Relaxed structures: Ta2Al3

The outermost plane of Al on both faces of a (100) film of Ta2Al3 was replaced by Cu, Ge or Ru. The film has 20 atoms in its cell. They relaxed, at the in-plane lattice that an earlier step gave it.

A (100) film of Ta2Al3, about 9 Å thick, relaxed in PBEsol:
20
Lattice="5.2928 0 0 -2.6464 6.5784 0 0 0 21.0156" pbc="T T F"
Al 1.187 1.769 6.304
Ta 3.724 0.736 6.785
Al -1.031 3.473 6.804
Al 1.434 4.646 7.48
Ta -1.189 6.063 7.81
Al 0.056 1.7 8.685
Ta 2.669 2.397 8.812
Al 0.915 6.458 9.377
Al 2.881 4.955 9.91
Ta 0.143 3.985 10.112
Ta 1.467 0.695 10.904
Al 4.204 1.666 11.105
Al 2.239 3.169 11.639
Ta 1.346 5.686 12.203
Al -1.267 4.989 12.331
Ta 0.134 2.774 13.205
Al 2.757 1.357 13.536
Al 0.292 0.183 14.212
Ta 2.401 4.025 14.23
Al -0.137 5.059 14.711

A (100) film of Ta2Al3, about 9 Å thick, relaxed in r2SCAN:
20
Lattice="5.2928 0 0 -2.6464 6.5784 0 0 0 21.0156" pbc="T T F"
Al 1.198 1.769 6.291
Ta 3.729 0.731 6.758
Al -1.016 3.463 6.779
Al 1.423 4.644 7.478
Ta -1.203 6.047 7.807
Al 0.057 1.711 8.666
Ta 2.673 2.408 8.801
Al 0.926 6.465 9.36
Al 2.869 4.955 9.924
Ta 0.134 3.989 10.117
Ta 1.457 0.7 10.898
Al 4.192 1.666 11.091
Al 2.249 3.176 11.655
Ta 1.35 5.697 12.214
Al -1.267 5 12.35
Ta 0.12 2.758 13.209
Al 2.746 1.354 13.537
Al 0.307 0.173 14.236
Ta 2.406 4.02 14.257
Al -0.125 5.058 14.724

A (100) film of Ta2Al3, about 9 Å thick, with Cu for the outermost Al, relaxed in PBEsol:
20
Lattice="5.2928 0 0 -2.6464 6.5784 0 0 0 21.4099" pbc="T T F"
Cu 1.149 1.936 6.81
Ta 3.702 0.759 6.99
Al -0.962 3.47 7.115
Al 1.473 4.641 7.62
Ta -1.207 6.084 7.979
Al 0.036 1.634 8.921
Ta 2.647 2.364 9.033
Al 0.892 6.419 9.559
Al 2.895 4.938 10.088
Ta 0.163 3.937 10.27
Ta 1.486 0.647 11.14
Al 4.218 1.649 11.322
Al 2.215 3.13 11.851
Ta 1.323 5.653 12.377
Al -1.287 4.924 12.488
Ta 0.116 2.795 13.431
Al 2.796 1.351 13.79
Al 0.362 0.181 14.295
Ta 2.379 4.048 14.42
Cu -0.174 5.225 14.6

A (100) film of Ta2Al3, about 9 Å thick, with Cu for the outermost Al, relaxed in r2SCAN:
20
Lattice="5.2928 0 0 -2.6464 6.5784 0 0 0 21.4099" pbc="T T F"
Cu 1.142 1.925 6.785
Ta 3.713 0.755 6.966
Al -0.942 3.464 7.098
Al 1.467 4.642 7.617
Ta -1.222 6.068 7.977
Al 0.041 1.641 8.907
Ta 2.653 2.377 9.02
Al 0.899 6.427 9.548
Al 2.882 4.942 10.104
Ta 0.155 3.941 10.269
Ta 1.478 0.652 11.141
Al 4.206 1.653 11.306
Al 2.222 3.138 11.862
Ta 1.33 5.667 12.39
Al -1.282 4.93 12.503
Ta 0.101 2.778 13.433
Al 2.79 1.353 13.793
Al 0.381 0.175 14.312
Ta 2.39 4.044 14.444
Cu -0.181 5.214 14.625

A (100) film of Ta2Al3, about 9 Å thick, with Ge for the outermost Al, relaxed in PBEsol:
20
Lattice="5.2928 0 0 -2.6464 6.5784 0 0 0 21.4099" pbc="T T F"
Ge 1.173 1.65 6.525
Ta 3.704 0.785 6.99
Al -0.87 3.469 7.118
Al 1.467 4.725 7.688
Ta -1.221 6.022 8.002
Al 0.07 1.653 8.93
Ta 2.68 2.431 8.982
Al 0.85 6.479 9.588
Al 2.837 4.978 10.11
Ta 0.098 3.991 10.269
Ta 1.421 0.701 11.141
Al 4.16 1.689 11.299
Al 2.173 3.19 11.822
Ta 1.357 5.72 12.428
Al -1.253 4.942 12.479
Ta 0.102 2.733 13.408
Al 2.79 1.435 13.722
Al 0.453 0.179 14.292
Ta 2.381 4.074 14.419
Ge -0.15 4.939 14.885

A (100) film of Ta2Al3, about 9 Å thick, with Ge for the outermost Al, relaxed in r2SCAN:
20
Lattice="5.2928 0 0 -2.6464 6.5784 0 0 0 21.4099" pbc="T T F"
Ge 1.157 1.625 6.498
Ta 3.705 0.789 6.967
Al -0.815 3.457 7.13
Al 1.462 4.749 7.695
Ta -1.23 6.004 7.997
Al 0.07 1.645 8.926
Ta 2.682 2.445 8.959
Al 0.848 6.49 9.583
Al 2.822 4.985 10.12
Ta 0.087 3.994 10.26
Ta 1.41 0.705 11.149
Al 4.145 1.696 11.29
Al 2.171 3.201 11.827
Al -1.253 4.934 12.484
Ta 1.359 5.734 12.451
Ta 0.093 2.715 13.413
Al 2.785 1.46 13.715
Al 0.509 0.168 14.28
Ta 2.382 4.078 14.443
Ge -0.166 4.914 14.912

A (100) film of Ta2Al3, about 9 Å thick, with Ru for the outermost Al, relaxed in PBEsol:
20
Lattice="5.2928 0 0 -2.6464 6.5784 0 0 0 21.4099" pbc="T T F"
Ru 1.585 1.807 6.759
Ta 3.845 0.717 6.883
Al -1.29 3.489 6.933
Al 1.277 4.506 7.653
Ta -1.281 6.198 7.937
Al -0.003 1.853 8.78
Ta 2.603 2.368 9.089
Al 0.976 6.414 9.462
Al 2.904 4.891 10.118
Ta 0.174 3.939 10.411
Ta 1.497 0.65 10.999
Al 4.227 1.602 11.292
Al 2.299 3.125 11.948
Ta 1.279 5.657 12.321
Al -1.326 5.142 12.63
Ta 0.042 2.909 13.473
Al 2.6 1.217 13.757
Al 0.033 0.2 14.476
Ta 2.522 4.006 14.527
Ru 0.262 5.096 14.651

A (100) film of Ta2Al3, about 9 Å thick, with Ru for the outermost Al, relaxed in r2SCAN:
20
Lattice="5.2928 0 0 -2.6464 6.5784 0 0 0 21.4099" pbc="T T F"
Ru 1.577 1.801 6.733
Ta 3.844 0.717 6.857
Al -1.276 3.484 6.92
Al 1.277 4.509 7.651
Ta -1.284 6.188 7.939
Al -0.004 1.859 8.761
Ta 2.601 2.372 9.08
Al 0.992 6.42 9.451
Al 2.894 4.891 10.135
Ta 0.168 3.941 10.408
Ta 1.491 0.652 11.002
Al 4.217 1.602 11.275
Al 2.315 3.13 11.958
Ta 1.278 5.662 12.33
Al -1.327 5.148 12.649
Ta 0.039 2.899 13.471
Al 2.6 1.22 13.759
Al 0.047 0.195 14.49
Ta 2.521 4.006 14.553
Ru 0.254 5.09 14.677
